Rb3CrO8 (I-42m)

Rb3CrO8 was modelled from K3CrO8 (I-42m) by replacing K by Rb.

VASP relaxed the cell in PBEsol, with PBE PAW potentials (O, Cr_pv, Rb_sv), a 520 eV cutoff, Gaussian smearing of 0.02 eV. That geometry also served for the hybrid HSE06 (Quantum ESPRESSO). A copy was also relaxed with the machine-learned potential SevenNet-0+D3(BJ).

Computing times, on virtual CPUs of a shared AMD EPYC server
Method | k-points | One run
PBEsol (VASP) | 6×6×6 | not given
r2SCAN (VASP) | 6×6×6 | not given
HSE06 (Quantum ESPRESSO) | 3×3×3 | 56 min on 16 CPUs
RS-DDH (VASP) | 3×3×3 | not given
SevenNet-0+D3(BJ) | n/a | under 1 s on 1 CPU
One run is the wall time to compute the 12-atom cell from scratch, at fixed geometry with those k-points, plus any analysis of its bands, orbitals and charges, which differs between methods. One run of RS-DDH (VASP) leaves out the run for its permittivity.

The spins were started parallel, and another order may lie lower.

Tetragonal, I-42m (No. 121), with a = 6.945 Å, c = 7.771 Å
O 8i (0.129, 0.129, 0.323), 8i (0.198, 0.198, 0.486)
Rb 2a (0, 0, 0), 4d (0, 1/2, 1/4)
Cr 2b (0, 0, 1/2)

Method | Band gap (eV) | Formation energy (eV/atom) | Spin moment per atom (μB) | Volume per atom (Å³)
PBEsol | 1.63 | −1.238 | 0.08 | 15.62
HSE06 | 3.96 | n/a | 0.08 | n/a
SevenNet-0+D3(BJ) | n/a | n/a | n/a | 15.88

In PBEsol the valence edge is mainly Cr d and O p; the conduction edge is mainly Cr d. The hybrid RS-DDH in the program VASP disagrees on the band gap, giving 5.42 eV. PBEsol+DMFT in the program w2dynamics has no result, as its self-consistent loop didn't settle.

The measured lattice constant a is 6.9824 Å (Haxhillazi, 2003), while PBEsol gives 6.945 Å. The measured lattice constant c is 7.8273 Å (Haxhillazi, 2003), while PBEsol gives 7.771 Å.

At 0 K, SevenNet-0+D3(BJ) finds no imaginary vibration at the zone centre.